ScRhGa (Pnma)

This crystal was modelled from ScRhSi (Pnma) by replacing Si by Ga.

Structure relaxed by r2SCAN in our DFT code. Relaxed separately: the hybrid HSE06 (our DFT code), PBEsol (our DFT code) and the machine-learned potential MACE-MPA-0.

Computing times, on virtual CPUs of a shared AMD EPYC server
Method | k-points | One run
r2SCAN (our DFT code) | 5×7×4 | 82 s on 1 CPU
r2SCAN (VASP) | 5×7×4 | not given
PBEsol (our DFT code) | 5×7×4 | 40 s on 1 CPU
v2-sregTM (VASP) | 5×7×4 | not given
r2SCAN+SOC (our DFT code) | 5×7×4 | 86 s on 2 CPUs
HSE06 (our DFT code) | 5×7×4 | 90 s on 6 CPUs
MACE-MPA-0 | n/a | 1.2 s on 1 CPU
PBEsol+DMFT (w2dynamics) | 8×6×6 | not given
One run is the wall time to compute the 12-atom cell from scratch, at fixed geometry with those k-points, plus any analysis of its bands, orbitals and charges, which differs between methods. DMFT's k-points and times are for primitive cells, which can have fewer atoms, and one run covers its bands and all the iterations of its loop.

HSE06 tends to make a metal's bands too wide and its moments too large, so a GGA is often nearer to measurement. The density of states is a broadened average over interpolated bands, and can be 20% or more from the value at the Fermi level itself.

Property | Method and value
Formation energy (eV/atom) | r2SCAN gives −0.938, HSE06 gives −1.039, PBEsol gives −0.872, MACE-MPA-0 gives −0.872
Volume per atom (Å³) | r2SCAN gives 16.93, HSE06 gives 16.96, PBEsol gives 16.60, MACE-MPA-0 gives 17.33
Bulk modulus (GPa) | PBEsol gives 132, MACE-MPA-0 gives 112
Density of states within 0.4 eV of E_F (states/eV per atom) | r2SCAN gives 0.60, HSE06 gives 0.47, PBEsol gives 0.64
Shear modulus (GPa) | PBEsol gives 34, MACE-MPA-0 gives 28
Debye temperature from elasticity (K) | PBEsol gives 284, MACE-MPA-0 gives 263
Highest phonon at Γ (cm⁻¹) | PBEsol gives 263, MACE-MPA-0 gives 249

It has no band gap in r2SCAN. It has none in HSE06 either. Dynamical mean-field theory (PBEsol+DMFT in w2dynamics; U = 4.5 eV and J = 0.67 eV on Rh d) describes the paramagnet at 600 K. Such results depend on U and J. The paramagnet is a Fermi liquid. It has a mass enhancement of 1.0 and no large unscreened d moment.

A sample of this composition has been made, with a cell that fits P63/mcm (Heletta et al., 2019).

At 0 K, PBEsol finds no imaginary vibration at the zone centre.

{"space_group": "Pnma (No. 62)", "abc_angstrom": [6.652, 4.325, 7.064], "angles": [90, 90, 90], "sites": [["Ga", "4c", 0.2901, 0.25, 0.1096], ["Sc", "4c", 0.0074, 0.75, 0.1953], ["Rh", "4c", 0.1635, 0.25, 0.4423]]}